Relaxed structures: SiGe

Superlattices of SiGe and SiSn were built with (10-10) interfaces. Each has n planes of Ge and then n of Sn, and n was varied. Each stands free: its atoms and lattice relaxed, so the two kinds of layer share one in-plane lattice. The two pure crystals are given unstrained, in the same structure.

Si2SnGe (Pmm2), 1 + 1 superlattice, relaxed in PBEsol (VASP):
{"group": "Pmm2", "cell": {"a": 4.058, "b": 6.68, "c": 7.058}, "sites": [["Ge", "2g", 0, 0.3123, 0.6653], ["Si", "2g", 0, 0.1758, 0.9797], ["Si", "2h", 0.5, 0.1789, 0.5191], ["Sn", "2h", 0.5, 0.2925, 0.1692]]}

Si2SnGe (Pmm2), 2 + 2 superlattice, relaxed in PBEsol (VASP):
{"group": "Pmm2", "cell": {"a": 4.055, "b": 6.695, "c": 14.118}, "sites": [["Ge", "2g", 0, 0.3114, 0.8251], ["Ge", "2h", 0.5, 0.3107, 0.5907], ["Si", "2g", 0, 0.1751, 0.9823], ["Si", "2g", 0, 0.1785, 0.517], ["Si", "2h", 0.5, 0.1731, 0.2493], ["Si", "2h", 0.5, 0.1815, 0.75], ["Sn", "2g", 0, 0.2939, 0.3423], ["Sn", "2h", 0.5, 0.2942, 0.0765]]}
